Relaxed structures: Sb2Te3

Films of Sb2Te3 were cut with (100) or (110) faces. Each has the bulk's composition, and bare surfaces. The in-plane lattice was held at the bulk's, and all atoms relaxed.

Sb2Te3 (Fdd2), relaxed in LDA (our DFT code):
{"group": "Fdd2", "cell": {"a": 13.079, "b": 13.679, "c": 6.922}, "sites": [["Sb", "16b", 0.0548, 0.3719, 0.5051], ["Te", "8a", 0, 0, 0.3613], ["Te", "16b", 0.1034, 0.2994, 0.1044]]}

Sb2Te3 (Fdd2), relaxed in MS-B86bl (VASP) (doubtful: it relaxed to a cell whose proportions differ from the given one's by over 8%):
{"group": "Fdd2", "cell": {"a": 13.251, "b": 13.517, "c": 7.949}, "sites": [["Sb", "16b", 0.0529, 0.1271, 0.0002], ["Te", "8a", 0, 0, 0.6876], ["Te", "16b", 0.0982, 0.1975, 0.3659]]}

The (100) surface of Sb2Te3 (Fdd2), 9.9 Å film, relaxed in PBEsol (VASP):
15
Lattice="7.1025 0 0 -3.5513 6.8578 0 0 0 22.2904" pbc="T T F"
Te -0.829 3.273 6.51
Sb 3.893 2.088 7.295
Te 0.963 0.094 8.061
Sb -0.415 5.132 8.674
Te 2.691 4.083 8.935
Te 4.703 0.719 9.65
Sb 1.8 1.683 10.279
Te -0.688 3.429 11.145
Sb 1.8 5.175 12.012
Te -2.4 6.139 12.64
Te 2.691 2.774 13.355
Sb -0.415 1.725 13.616
Te 0.963 6.764 14.23
Sb 3.893 4.769 14.995
Te -0.829 3.585 15.781

The (100) surface of Sb2Te3 (Fdd2), 9.9 Å film, relaxed in LDA (our DFT code):
15
Lattice="6.9197 0 0 -3.4598 6.8396 0 0 0 22.2904" pbc="T T F"
Te -0.707 3.186 6.62
Sb 3.806 2.064 7.343
Te 0.899 0.117 8.063
Sb -0.419 5.126 8.707
Te 2.636 4.071 8.959
Te 4.594 0.705 9.696
Sb 1.714 1.683 10.281
Te -0.763 3.42 11.145
Sb 1.714 5.157 12.009
Te -2.326 6.135 12.594
Te 2.636 2.768 13.332
Sb -0.419 1.713 13.584
Te 0.899 6.722 14.227
Sb 3.806 4.775 14.947
Te -0.707 3.654 15.67

The (110) surface of Sb2Te3 (Fdd2), 9.5 Å film, relaxed in PBEsol (VASP):
20
Lattice="7.1025 0 0 0 9.5015 0 0 0 21.4998" pbc="T T F"
Te 4.454 5.722 6.485
Sb 5.324 9.062 6.828
Te 6.341 2.143 7.339
Sb 3.561 3.327 7.699
Te 2.796 9.488 8.009
Te 1.075 4.979 8.584
Sb 3.453 6.737 8.936
Te 6.391 7.907 9.24
Sb 5.352 1 10.144
Te 4.505 4.049 10.313
Te 0.954 1.264 11.187
Sb 1.801 4.313 11.356
Te 2.84 6.907 12.259
Sb 7.004 8.078 12.563
Te 4.626 0.334 12.915
Te 6.347 5.326 13.491
Sb 0.01 1.986 13.801
Te 2.789 3.17 14.161
Sb 1.773 5.752 14.672
Te 0.902 9.093 15.015

The (110) surface of Sb2Te3 (Fdd2), 9.5 Å film, relaxed in LDA (our DFT code):
20
Lattice="6.9197 0 0 0 9.464 0 0 0 21.4998" pbc="T T F"
Te 4.356 5.682 6.521
Sb 5.219 9.017 6.851
Te 6.229 2.115 7.37
Sb 3.475 3.311 7.725
Te 2.674 9.427 7.962
Te 0.989 4.938 8.598
Sb 3.33 6.727 8.925
Te 6.231 7.884 9.272
Sb 5.21 1.007 10.16
Te 4.426 4.055 10.313
Te 0.966 1.237 11.186
Sb 1.75 4.285 11.34
Te 2.771 6.872 12.227
Sb 6.79 8.029 12.575
Te 4.449 0.354 12.902
Te 6.134 5.329 13.537
Sb 0.015 1.981 13.775
Te 2.77 3.177 14.13
Sb 1.759 5.739 14.649
Te 0.896 9.074 14.979
